Relaxed structures: Fe2Co3Pt

Biaxial strain was applied to Fe2Co3Pt in the (100) plane. Positive strain is tensile. Indices refer to the conventional cell of the ordered crystal (Cmmm). On the cubic axes of the simpler crystal in which Fe and Pt aren't told apart, (100) is of the type {110}. The atoms and the rest of the lattice relaxed, so that the only stress is the imposed one.

Fe2Co3Pt (Cmmm), -1.6% biaxial strain in the (100) plane, spin-polarized, relaxed in PBEsol (VASP):
{"group": "Cmmm", "cell": {"a": 4.148, "b": 11.967, "c": 2.758}, "sites": [["Co", "2c", 0, 0.5, 0.5], ["Co", "4j", 0, 0.1787, 0.5], ["Fe", "4i", 0, 0.337, 0], ["Pt", "2a", 0, 0, 0]]}

Fe2Co3Pt (Cmmm), -0.8% biaxial strain in the (100) plane, spin-polarized, relaxed in PBEsol (VASP):
{"group": "Cmmm", "cell": {"a": 4.126, "b": 12.064, "c": 2.781}, "sites": [["Co", "2c", 0, 0.5, 0.5], ["Co", "4j", 0, 0.1785, 0.5], ["Fe", "4i", 0, 0.3369, 0], ["Pt", "2a", 0, 0, 0]]}

Fe2Co3Pt (Cmmm), +0.8% biaxial strain in the (100) plane, spin-polarized, relaxed in PBEsol (VASP):
{"group": "Cmmm", "cell": {"a": 4.082, "b": 12.259, "c": 2.826}, "sites": [["Co", "2c", 0, 0.5, 0.5], ["Co", "4j", 0, 0.1779, 0.5], ["Fe", "4i", 0, 0.3367, 0], ["Pt", "2a", 0, 0, 0]]}

Fe2Co3Pt (Cmmm), +1.6% biaxial strain in the (100) plane, spin-polarized, relaxed in PBEsol (VASP):
{"group": "Cmmm", "cell": {"a": 4.059, "b": 12.356, "c": 2.848}, "sites": [["Co", "2c", 0, 0.5, 0.5], ["Co", "4j", 0, 0.1777, 0.5], ["Fe", "4i", 0, 0.3366, 0], ["Pt", "2a", 0, 0, 0]]}

Fe2Co3Pt (Cmmm), +1.6% biaxial strain in the (100) plane, other dimensions held, spin-polarized, relaxed in PBEsol (VASP):
{"group": "Cmmm", "cell": {"a": 4.104, "b": 12.356, "c": 2.848}, "sites": [["Co", "2c", 0, 0.5, 0.5], ["Co", "4j", 0, 0.1777, 0.5], ["Fe", "4i", 0, 0.3365, 0], ["Pt", "2a", 0, 0, 0]]}
